Relaxed structures: Ta4Nb3C7

The amount of Ge in Ta4Nb3C7 was varied, by putting it in place of one C atom (site 2 of 4) in cells of 56 and 14 atoms. In each cell the atoms and the lattice relaxed.

Ta4Nb3C7 (R-3m), relaxed in r2SCAN:
{"group": "R-3m", "cell": {"a": 3.161, "c": 54.225}, "sites": [["C", "3a", 0, 0, 0], ["C", "6c", 0, 0, 0.1424], ["C", "6c", 0, 0, 0.2862], ["C", "6c", 0, 0, 0.4289], ["Nb", "3b", 0, 0, 0.5], ["Nb", "6c", 0, 0, 0.0713], ["Ta", "6c", 0, 0, 0.2143], ["Ta", "6c", 0, 0, 0.3573]]}

Ta4Nb3C7 (R-3m), relaxed in r2SCAN+SOC:
{"group": "R-3m", "cell": {"a": 3.16, "c": 54.216}, "sites": [["C", "3a", 0, 0, 0], ["C", "6c", 0, 0, 0.1424], ["C", "6c", 0, 0, 0.2862], ["C", "6c", 0, 0, 0.4289], ["Nb", "3b", 0, 0, 0.5], ["Nb", "6c", 0, 0, 0.0713], ["Ta", "6c", 0, 0, 0.2143], ["Ta", "6c", 0, 0, 0.3573]]}

Ta4Nb3C7 (R-3m), relaxed in HSE06:
{"group": "R-3m", "cell": {"a": 3.146, "c": 54.011}, "sites": [["C", "3a", 0, 0, 0], ["C", "6c", 0, 0, 0.1426], ["C", "6c", 0, 0, 0.286], ["C", "6c", 0, 0, 0.4289], ["Nb", "3b", 0, 0, 0.5], ["Nb", "6c", 0, 0, 0.0713], ["Ta", "6c", 0, 0, 0.2143], ["Ta", "6c", 0, 0, 0.3574]]}

Ge substituting for C (site 2 of 4) in Ta4Nb3C7 (R-3m), 3.57% Ge, relaxed in r2SCAN:
{"group": "R3m", "cell": {"a": 6.362, "c": 54.624}, "sites": [["C", "3a", 0, 0, 0.2866], ["C", "3a", 0, 0, 0.4265], ["C", "3a", 0, 0, 0.5719], ["C", "3a", 0, 0, 0.7129], ["C", "3a", 0, 0, 0.861], ["C", "3a", 0, 0, 0.9997], ["C", "9b", 0.0005, 0.5002, 0.2864], ["C", "9b", 0.0007, 0.5004, 0.1421], ["C", "9b", 0.0007, 0.5004, 0.713], ["C", "9b", 0.0015, 0.5008, 0.428], ["C", "9b", 0.1668, 0.3336, 0.3331], ["C", "9b", 0.1674, 0.3349, 0.1917], ["C", "9b", 0.1676, 0.3353, 0.9052], ["Ge", "3a", 0, 0, 0.1436], ["Nb", "3a", 0, 0, 0.0699], ["Nb", "3a", 0, 0, 0.4998], ["Nb", "3a", 0, 0, 0.9294], ["Nb", "9b", 0.0017, 0.5008, 0.9295], ["Nb", "9b", 0.0029, 0.5014, 0.0704], ["Nb", "9b", 0.0317, 0.5158, 0.5025], ["Ta", "3a", 0, 0, 0.215], ["Ta", "3a", 0, 0, 0.357], ["Ta", "3a", 0, 0, 0.6426], ["Ta", "3a", 0, 0, 0.786], ["Ta", "9b", 0.0004, 0.5002, 0.6426], ["Ta", "9b", 0.1676, 0.3352, 0.5485], ["Ta", "9b", 0.1678, 0.3356, 0.69], ["Ta", "9b", 0.1772, 0.3543, 0.1163]]}

Ge substituting for C (site 2 of 4) in Ta4Nb3C7 (R-3m), 3.57% Ge, relaxed in PBEsol:
{"group": "R3m", "cell": {"a": 6.325, "c": 54.28}, "sites": [["C", "3a", 0, 0, 0.2864], ["C", "3a", 0, 0, 0.4262], ["C", "3a", 0, 0, 0.572], ["C", "3a", 0, 0, 0.7131], ["C", "3a", 0, 0, 0.8607], ["C", "3a", 0, 0, 0.9996], ["C", "9b", 0.0003, 0.5002, 0.2863], ["C", "9b", 0.0004, 0.5002, 0.1423], ["C", "9b", 0.0008, 0.5004, 0.7131], ["C", "9b", 0.0014, 0.5007, 0.428], ["C", "9b", 0.1667, 0.3335, 0.3331], ["C", "9b", 0.1674, 0.3347, 0.1915], ["C", "9b", 0.1675, 0.3349, 0.9053], ["Ge", "3a", 0, 0, 0.1435], ["Nb", "3a", 0, 0, 0.0702], ["Nb", "3a", 0, 0, 0.4999], ["Nb", "3a", 0, 0, 0.9293], ["Nb", "9b", 0.0016, 0.5008, 0.9294], ["Nb", "9b", 0.0017, 0.5009, 0.0704], ["Nb", "9b", 0.0295, 0.5147, 0.5026], ["Ta", "3a", 0, 0, 0.215], ["Ta", "3a", 0, 0, 0.3569], ["Ta", "3a", 0, 0, 0.6427], ["Ta", "3a", 0, 0, 0.7858], ["Ta", "9b", 0.0004, 0.5002, 0.6427], ["Ta", "9b", 0.1671, 0.3343, 0.5486], ["Ta", "9b", 0.1677, 0.3353, 0.6899], ["Ta", "9b", 0.1778, 0.3555, 0.1163]]}

Ge substituting for C (site 2 of 4) in Ta4Nb3C7 (R-3m), 3.57% Ge, relaxed in r2SCAN+SOC:
{"group": "R3m", "cell": {"a": 6.361, "c": 54.627}, "sites": [["C", "3a", 0, 0, 0.2866], ["C", "3a", 0, 0, 0.4265], ["C", "3a", 0, 0, 0.5719], ["C", "3a", 0, 0, 0.7129], ["C", "3a", 0, 0, 0.8611], ["C", "3a", 0, 0, 0.9997], ["C", "9b", 0.0005, 0.5002, 0.2864], ["C", "9b", 0.0007, 0.5004, 0.7129], ["C", "9b", 0.0008, 0.5004, 0.142], ["C", "9b", 0.0015, 0.5008, 0.428], ["C", "9b", 0.1668, 0.3336, 0.3331], ["C", "9b", 0.1674, 0.3349, 0.1917], ["C", "9b", 0.1676, 0.3353, 0.9052], ["Ge", "3a", 0, 0, 0.1436], ["Nb", "3a", 0, 0, 0.0699], ["Nb", "3a", 0, 0, 0.4998], ["Nb", "3a", 0, 0, 0.9294], ["Nb", "9b", 0.0019, 0.5009, 0.9296], ["Nb", "9b", 0.0026, 0.5013, 0.0704], ["Nb", "9b", 0.0318, 0.5159, 0.5025], ["Ta", "3a", 0, 0, 0.215], ["Ta", "3a", 0, 0, 0.357], ["Ta", "3a", 0, 0, 0.6426], ["Ta", "3a", 0, 0, 0.786], ["Ta", "9b", 0.0004, 0.5002, 0.6427], ["Ta", "9b", 0.1676, 0.3353, 0.5485], ["Ta", "9b", 0.1678, 0.3356, 0.69], ["Ta", "9b", 0.1771, 0.3542, 0.1163]]}

Ge substituting for C (site 2 of 4) in Ta4Nb3C7 (R-3m), 14.3% Ge, relaxed in r2SCAN:
14
Lattice="1.5776 2.7325 0 -1.5776 2.7325 0 0 -1.8217 19.7182" pbc="T T T"
Ta 0 1.822 1.171
C 0 3.643 2.455
Nb 0 0 3.779
C 0 1.822 5.111
Ta 0 3.643 6.227
Ge 0 0 8.435
Nb 0 1.822 10.657
C 0 3.643 11.838
Ta 0 0 13.112
C 0 1.822 14.406
Nb 0 3.643 15.749
C 0 0 17.038
Ta 0 1.822 18.301
C 0 3.643 19.608

Ge substituting for C (site 2 of 4) in Ta4Nb3C7 (R-3m), 14.3% Ge, relaxed in PBEsol:
14
Lattice="1.5672 2.7145 0 -1.5672 2.7145 0 0 -1.8097 19.6311" pbc="T T T"
Ta 0 1.81 1.162
C 0 3.619 2.448
Nb 0 0 3.759
C 0 1.81 5.074
Ta 0 3.619 6.198
Ge 0 0 8.405
Nb 0 1.81 10.615
C 0 3.619 11.786
Ta 0 0 13.06
C 0 1.81 14.349
Nb 0 3.619 15.678
C 0 0 16.957
Ta 0 1.81 18.221
C 0 3.619 19.519

Ge substituting for C (site 2 of 4) in Ta4Nb3C7 (R-3m), 14.3% Ge, relaxed in r2SCAN+SOC:
14
Lattice="1.5771 2.7316 0 -1.5771 2.7316 0 0 -1.8211 19.719" pbc="T T T"
Ta 0 1.821 1.17
C 0 3.642 2.454
Nb 0 0 3.778
C 0 1.821 5.11
Ta 0 3.642 6.226
Ge 0 0 8.435
Nb 0 1.821 10.658
C 0 3.642 11.84
Ta 0 0 13.113
C 0 1.821 14.407
Nb 0 3.642 15.75
C 0 0 17.04
Ta 0 1.821 18.302
C 0 3.642 19.608

Ge substituting for C (site 2 of 4) in Ta4Nb3C7 (R-3m), 14.3% Ge, relaxed in HSE06:
14
Lattice="1.5692 2.7179 0 -1.5692 2.7179 0 0 -1.8119 19.7263" pbc="T T T"
Ta 0 1.812 1.162
C 0 3.624 2.444
Nb 0 0 3.759
C 0 1.812 5.076
Ta 0 3.624 6.198
Ge 0 0 8.445
Nb 0 1.812 10.694
C 0 3.624 11.865
Ta 0 0 13.14
C 0 1.812 14.437
Nb 0 3.624 15.77
C 0 0 17.041
Ta 0 1.812 18.302
C 0 3.624 19.612
